Relaxed structures: Y2Sc5InN8

The amount of Zr in Y2Sc5InN8 was varied, by putting it in place of one Y atom (site 2 of 2) in cells of 48 and 32 atoms. In each cell the atoms and the lattice relaxed.

Y2Sc5InN8 (Cmmm), relaxed in PBEsol (Quantum ESPRESSO):
{"group": "Cmmm", "cell": {"a": 6.525, "b": 9.146, "c": 6.527}, "sites": [["In", "2d", 0, 0, 0.5], ["N", "4i", 0, 0.2551, 0], ["N", "4j", 0, 0.2479, 0.5], ["N", "8o", 0.2421, 0.5, 0.2415], ["Sc", "2b", 0, 0.5, 0], ["Sc", "8m", 0.25, 0.25, 0.2477], ["Y", "2a", 0, 0, 0], ["Y", "2c", 0, 0.5, 0.5]]}

Zr substituting for Y (site 2 of 2) in Y2Sc5InN8 (Cmmm), 16.7% Zr, relaxed in r2SCAN (VASP):
{"group": "C2/m", "cell": {"a": 14.641, "b": 9.213, "c": 9.259, "beta": 108.36}, "sites": [["In", "2b", 0, 0.5, 0], ["In", "4i", 0.1675, 0, 0.3354], ["N", "4g", 0, 0.2424, 0], ["N", "4h", 0, 0.2549, 0.5], ["N", "4i", 0.0009, 0.5, 0.7466], ["N", "4i", 0.0042, 0, 0.7603], ["N", "4i", 0.1605, 0, 0.0739], ["N", "4i", 0.162, 0.5, 0.5814], ["N", "4i", 0.1661, 0, 0.591], ["N", "4i", 0.1697, 0.5, 0.0842], ["N", "8j", 0.1662, 0.2466, 0.3328], ["N", "8j", 0.1672, 0.2446, 0.8339], ["Sc", "2d", 0, 0.5, 0.5], ["Sc", "4i", 0.1669, 0, 0.8331], ["Sc", "8j", 0.0008, 0.2496, 0.7503], ["Sc", "8j", 0.1658, 0.25, 0.584], ["Sc", "8j", 0.1668, 0.2494, 0.0825], ["Y", "2c", 0, 0, 0.5], ["Y", "4i", 0.1664, 0.5, 0.3331], ["Y", "4i", 0.1677, 0.5, 0.8337], ["Zr", "2a", 0, 0, 0]]}

Zr substituting for Y (site 2 of 2) in Y2Sc5InN8 (Cmmm), 16.7% Zr, relaxed in PBEsol (Quantum ESPRESSO):
{"group": "C2/m", "cell": {"a": 14.518, "b": 9.135, "c": 9.181, "beta": 108.35}, "sites": [["In", "2b", 0, 0.5, 0], ["In", "4i", 0.1676, 0, 0.3356], ["N", "4g", 0, 0.2422, 0], ["N", "4h", 0, 0.2548, 0.5], ["N", "4i", 0.001, 0.5, 0.7456], ["N", "4i", 0.0048, 0, 0.7603], ["N", "4i", 0.1606, 0, 0.0732], ["N", "4i", 0.1613, 0.5, 0.5811], ["N", "4i", 0.1661, 0, 0.592], ["N", "4i", 0.1704, 0.5, 0.0845], ["N", "8j", 0.1662, 0.2471, 0.3328], ["N", "8j", 0.1671, 0.2446, 0.8339], ["Sc", "2d", 0, 0.5, 0.5], ["Sc", "4i", 0.1669, 0, 0.8331], ["Sc", "8j", 0.0009, 0.2495, 0.7503], ["Sc", "8j", 0.1657, 0.2499, 0.5841], ["Sc", "8j", 0.1669, 0.2493, 0.0824], ["Y", "2c", 0, 0, 0.5], ["Y", "4i", 0.1663, 0.5, 0.333], ["Y", "4i", 0.1678, 0.5, 0.8336], ["Zr", "2a", 0, 0, 0]]}

Zr substituting for Y (site 2 of 2) in Y2Sc5InN8 (Cmmm), 25% Zr, relaxed in r2SCAN (VASP):
{"group": "Immm", "cell": {"a": 6.543, "b": 9.198, "c": 13.064}, "sites": [["In", "2a", 0, 0, 0], ["In", "2c", 0, 0, 0.5], ["N", "4g", 0, 0.2466, 0], ["N", "4h", 0, 0.2573, 0.5], ["N", "8l", 0, 0.2552, 0.2492], ["N", "8m", 0.2352, 0.5, 0.3763], ["N", "8m", 0.2469, 0.5, 0.1281], ["Sc", "4j", 0, 0.5, 0.25], ["Sc", "16o", 0.2492, 0.25, 0.3743], ["Y", "2d", 0, 0.5, 0], ["Y", "4i", 0, 0, 0.2482], ["Zr", "2b", 0, 0.5, 0.5]]}

Zr substituting for Y (site 2 of 2) in Y2Sc5InN8 (Cmmm), 25% Zr, relaxed in PBEsol (Quantum ESPRESSO):
{"group": "Immm", "cell": {"a": 6.488, "b": 9.122, "c": 12.949}, "sites": [["In", "2a", 0, 0, 0], ["In", "2c", 0, 0, 0.5], ["N", "4g", 0, 0.247, 0], ["N", "4h", 0, 0.2574, 0.5], ["N", "8l", 0, 0.2552, 0.2493], ["N", "8m", 0.2344, 0.5, 0.3757], ["N", "8m", 0.2459, 0.5, 0.1287], ["Sc", "4j", 0, 0.5, 0.2499], ["Sc", "16o", 0.249, 0.25, 0.3742], ["Y", "2d", 0, 0.5, 0], ["Y", "4i", 0, 0, 0.248], ["Zr", "2b", 0, 0.5, 0.5]]}
